Computed properties of Pt2Co2GeSi3 (Pm)

Pt2Co2GeSi3 was modelled from Pt2Ni2GeSi3 (Pm; itself made from PtSi by substitution) by replacing Ni by Co.

PBEsol: plane-wave DFT (VASP), gave the structure
MACE-MPA-0: machine-learned potential, relaxed for itself

Computing times, on virtual CPUs of a shared server
Method | k-points | One run
PBEsol (VASP) | 7×11×7 | 4 min on 2 CPUs
LAK (VASP) | 7×11×7 | 7 min on 8 CPUs
MACE-MPA-0 | n/a | under 1 s on 1 CPU
One run is the wall time to compute the 8-atom cell from scratch, at fixed geometry with those k-points, plus any analysis of its bands, orbitals and charges, which differs between methods.

The density of states is a broadened average over interpolated bands, and can be 20% or more from the value at the Fermi level itself. The properties listed below are for a state with no moment on Co.

Property | PBEsol | MACE-MPA-0
Formation energy (eV/atom) | −0.606 | −0.538
Volume per atom (Å³) | 13.50 | 13.85
Bulk modulus (GPa) | n/a | 184
Density of states at E_F (states/eV per atom) | 0.22 | n/a

It has no band gap in PBEsol.

At 0 K, MACE-MPA-0 finds no imaginary vibration in a supercell of 64 atoms.

The crystal is monoclinic, Pm (No. 6), with a = 5.290 Å, b = 3.447 Å, c = 5.923 Å, β = 90.3°. Its sites are Si 1a (0.670, 0, 0.914), 1b (0.314, 1/2, 0.076), 1b (0.828, 1/2, 0.415); Co 1b (0.497, 1/2, 0.703), 1a (0.004, 0, 0.199); Ge 1a (0.188, 0, 0.579); Pt 1a (0.514, 0, 0.299), 1b (0.983, 1/2, 0.815).